Relaxed structures: MnCuGa

In MnCuGa, one Cu atom in 12 was replaced by Fe, Ag or Au. All runs used one cell of 36 atoms, in which the atoms and the lattice relaxed.

MnCuGa (P63/mmc), spin-polarized, relaxed in PBEsol:
{"group": "P6_3/mmc", "cell": {"a": 4.086, "c": 5.255}, "sites": [["Cu", "2c", "1/3", "2/3", 0.25], ["Ga", "2d", "1/3", "2/3", 0.75], ["Mn", "2a", 0, 0, 0]]}

Fe substituting for Cu in MnCuGa (P63/mmc), 1 in 12, spin-polarized, relaxed in PBEsol:
{"group": "P-62m", "cell": {"a": 7.07, "c": 10.472}, "sites": [["Cu", "1b", 0, 0, 0.5], ["Cu", "2c", "1/3", "2/3", 0], ["Cu", "2d", "1/3", "2/3", 0.5], ["Cu", "6i", 0, 0.3344, 0.2528], ["Fe", "1a", 0, 0, 0], ["Ga", "2e", 0, 0, 0.2416], ["Ga", "3f", 0, 0.3333, 0], ["Ga", "3g", 0, 0.334, 0.5], ["Ga", "4h", "1/3", "2/3", 0.2467], ["Mn", "6i", 0, 0.6691, 0.374], ["Mn", "6i", 0, 0.67, 0.1222]]}

Ag substituting for Cu in MnCuGa (P63/mmc), 1 in 12, spin-polarized, relaxed in PBEsol:
{"group": "P-62m", "cell": {"a": 7.123, "c": 10.541}, "sites": [["Ag", "1a", 0, 0, 0], ["Cu", "1b", 0, 0, 0.5], ["Cu", "2c", "1/3", "2/3", 0], ["Cu", "2d", "1/3", "2/3", 0.5], ["Cu", "6i", 0, 0.3323, 0.2487], ["Ga", "2e", 0, 0, 0.2584], ["Ga", "3f", 0, 0.3445, 0], ["Ga", "3g", 0, 0.3335, 0.5], ["Ga", "4h", "1/3", "2/3", 0.2524], ["Mn", "6i", 0, 0.6614, 0.1273], ["Mn", "6i", 0, 0.6657, 0.3756]]}

Au substituting for Cu in MnCuGa (P63/mmc), 1 in 12, spin-polarized, relaxed in PBEsol:
{"group": "P-62m", "cell": {"a": 7.126, "c": 10.548}, "sites": [["Au", "1a", 0, 0, 0], ["Cu", "1b", 0, 0, 0.5], ["Cu", "2c", "1/3", "2/3", 0], ["Cu", "2d", "1/3", "2/3", 0.5], ["Cu", "6i", 0, 0.3333, 0.251], ["Ga", "2e", 0, 0, 0.2566], ["Ga", "3f", 0, 0.3463, 0], ["Ga", "3g", 0, 0.3341, 0.5], ["Ga", "4h", "1/3", "2/3", 0.2518], ["Mn", "6i", 0, 0.6611, 0.1275], ["Mn", "6i", 0, 0.6668, 0.3755]]}
